Relaxed structures: NbWSe4

In NbWSe4, one W atom in 6 was replaced by Cr or Ta. All runs used one cell of 36 atoms, in which the atoms and the lattice relaxed.

NbWSe4 (P-3m1), relaxed in r2SCAN+rVV10 (VASP):
{"group": "P-3m1", "cell": {"a": 3.381, "c": 26.071}, "sites": [["Nb", "2d", "1/3", "2/3", 0.3744], ["Se", "2d", "1/3", "2/3", 0.0616], ["Se", "2d", "1/3", "2/3", 0.1874], ["Se", "2d", "1/3", "2/3", 0.5607], ["Se", "2d", "1/3", "2/3", 0.6906], ["W", "2d", "1/3", "2/3", 0.8755]]}

Cr substituting for W in NbWSe4 (P-3m1), 1 in 6, relaxed in r2SCAN+rVV10 (VASP):
{"group": "P31m", "cell": {"a": 5.849, "c": 26.023}, "sites": [["Cr", "1a", 0, 0, 0.1246], ["Nb", "1a", 0, 0, 0.6257], ["Nb", "2b", "1/3", "2/3", 0.6257], ["Nb", "3c", 0, 0.6666, 0.3734], ["Se", "1a", 0, 0, 0.3084], ["Se", "1a", 0, 0, 0.4386], ["Se", "1a", 0, 0, 0.8131], ["Se", "1a", 0, 0, 0.9392], ["Se", "2b", "1/3", "2/3", 0.3082], ["Se", "2b", "1/3", "2/3", 0.4385], ["Se", "2b", "1/3", "2/3", 0.8131], ["Se", "2b", "1/3", "2/3", 0.9394], ["Se", "3c", 0, 0.6667, 0.6908], ["Se", "3c", 0, 0.6667, 0.5605], ["Se", "3c", 0, 0.6764, 0.186], ["Se", "3c", 0, 0.6765, 0.0633], ["W", "2b", "1/3", "2/3", 0.1246], ["W", "3c", 0, 0.6665, 0.8763]]}

Cr substituting for W in NbWSe4 (P-3m1), 1 in 6, relaxed in rev-vdW-DF2 (VASP):
{"group": "P31m", "cell": {"a": 5.834, "c": 25.862}, "sites": [["Cr", "1a", 0, 0, 0.1249], ["Nb", "1a", 0, 0, 0.6256], ["Nb", "2b", "1/3", "2/3", 0.6255], ["Nb", "3c", 0, 0.6666, 0.3735], ["Se", "1a", 0, 0, 0.3074], ["Se", "1a", 0, 0, 0.4397], ["Se", "1a", 0, 0, 0.8118], ["Se", "1a", 0, 0, 0.9402], ["Se", "2b", "1/3", "2/3", 0.3072], ["Se", "2b", "1/3", "2/3", 0.4397], ["Se", "2b", "1/3", "2/3", 0.8118], ["Se", "2b", "1/3", "2/3", 0.9405], ["Se", "3c", 0, 0.6667, 0.6918], ["Se", "3c", 0, 0.6667, 0.5594], ["Se", "3c", 0, 0.6772, 0.1873], ["Se", "3c", 0, 0.6773, 0.0624], ["W", "2b", "1/3", "2/3", 0.1248], ["W", "3c", 0, 0.6664, 0.8761]]}

Ta substituting for W in NbWSe4 (P-3m1), 1 in 6, relaxed in r2SCAN+rVV10 (VASP):
{"group": "P31m", "cell": {"a": 5.879, "c": 26.051}, "sites": [["Nb", "1a", 0, 0, 0.6257], ["Nb", "2b", "1/3", "2/3", 0.6258], ["Nb", "3c", 0, 0.6667, 0.3743], ["Se", "1a", 0, 0, 0.3094], ["Se", "1a", 0, 0, 0.4392], ["Se", "1a", 0, 0, 0.813], ["Se", "1a", 0, 0, 0.9386], ["Se", "2b", "1/3", "2/3", 0.3095], ["Se", "2b", "1/3", "2/3", 0.4392], ["Se", "2b", "1/3", "2/3", 0.8129], ["Se", "2b", "1/3", "2/3", 0.9385], ["Se", "3c", 0, 0.6611, 0.1875], ["Se", "3c", 0, 0.6613, 0.0609], ["Se", "3c", 0, 0.6667, 0.5609], ["Se", "3c", 0, 0.6667, 0.6906], ["Ta", "1a", 0, 0, 0.1242], ["W", "2b", "1/3", "2/3", 0.1241], ["W", "3c", 0, 0.6667, 0.8758]]}

Ta substituting for W in NbWSe4 (P-3m1), 1 in 6, relaxed in rev-vdW-DF2 (VASP):
{"group": "P31m", "cell": {"a": 5.863, "c": 25.915}, "sites": [["Nb", "1a", 0, 0, 0.6256], ["Nb", "2b", "1/3", "2/3", 0.6256], ["Nb", "3c", 0, 0.6667, 0.3744], ["Se", "1a", 0, 0, 0.3085], ["Se", "1a", 0, 0, 0.4403], ["Se", "1a", 0, 0, 0.8116], ["Se", "1a", 0, 0, 0.9395], ["Se", "2b", "1/3", "2/3", 0.3085], ["Se", "2b", "1/3", "2/3", 0.4403], ["Se", "2b", "1/3", "2/3", 0.8116], ["Se", "2b", "1/3", "2/3", 0.9395], ["Se", "3c", 0, 0.6613, 0.1889], ["Se", "3c", 0, 0.6614, 0.0599], ["Se", "3c", 0, 0.6667, 0.5598], ["Se", "3c", 0, 0.6667, 0.6915], ["Ta", "1a", 0, 0, 0.1244], ["W", "2b", "1/3", "2/3", 0.1244], ["W", "3c", 0, 0.6667, 0.8755]]}
